Tetragonal YZr2Pt2Rh from first principles

YZr2Pt2Rh was modelled from YHf2Rh3 (P4/mmm) by replacing Hf by Zr, then replacing 66.7% of the Rh by Pt in an ordered pattern.

We optimised the atoms and lattice with plane-wave PBEsol in our DFT code, keeping the symmetry. For comparison we relaxed it with the hybrid HSE06 (our DFT code), the machine-learned potential PET-MAD-S 1.6 and r2SCAN (our DFT code).

Computing times, on virtual CPUs of a shared AMD EPYC server
Method | k-points | One run
PBEsol (our DFT code) | 7×7×7 | 80 s on 1 CPU
r2SCAN (our DFT code) | 7×7×7 | 83 s on 1 CPU
HSE06 (our DFT code) | 7×7×7 | 73 s on 16 CPUs
PET-MAD-S 1.6 | n/a | under 1 s on 1 CPU
PBEsol+DMFT (w2dynamics) | 8×8×8 | not given
One run is the wall time to compute the 12-atom cell from scratch, at fixed geometry with those k-points, plus any analysis of its bands, orbitals and charges, which differs between methods. DMFT's k-points and times are for primitive cells, which can have fewer atoms, and one run covers its bands and all the iterations of its loop.

HSE06 tends to make a metal's bands too wide and its moments too large, so a GGA is often nearer to measurement. The density of states is a broadened average over interpolated bands, and can be 20% or more from the value at the Fermi level itself.

data_YZr2Pt2Rh
_symmetry_space_group_name_H-M 'I4mm'
_symmetry_Int_Tables_number 107
_cell_length_a 4.698
_cell_length_b 4.698
_cell_length_c 20.492
_cell_angle_alpha 90
_cell_angle_beta 90
_cell_angle_gamma 90
loop_
_atom_site_label
_atom_site_fract_x
_atom_site_fract_y
_atom_site_fract_z
Y1 0 0.5 0.0007
Pt1 0 0 0.251
Rh1 0 0 0.7484
Rh2 0 0 0.104
Pt2 0 0 0.594
Pt3 0 0 0.4028
Pt4 0 0 0.9018
Zr1 0 0.5 0.1687
Zr2 0 0.5 0.3296

Property | Method and value
Formation energy (eV/atom) | PBEsol gives −0.933, HSE06 gives −1.111, PET-MAD-S 1.6 gives −1.046, r2SCAN gives −1.027
Volume per atom (Å³) | PBEsol gives 18.85, HSE06 gives 19.39, PET-MAD-S 1.6 gives 19.39, r2SCAN gives 19.43
Density of states within 0.4 eV of E_F (states/eV per atom) | PBEsol gives 0.81, HSE06 gives 0.51, r2SCAN gives 0.70

It has no band gap in PBEsol. It has none in HSE06 either. VdW-DF2 in the program VASP disagrees on the volume per atom, giving 20.98 Å³. Dynamical mean-field theory (PBEsol+DMFT in w2dynamics; U = 4.5 eV and J = 0.67 eV on Rh d) describes the paramagnet at 600 K. Such results depend on U and J. The paramagnet is a Fermi liquid. It has a mass enhancement of 1.0 and no large unscreened d moment.

At 0 K, PBEsol finds a vibration that is very soft or unstable.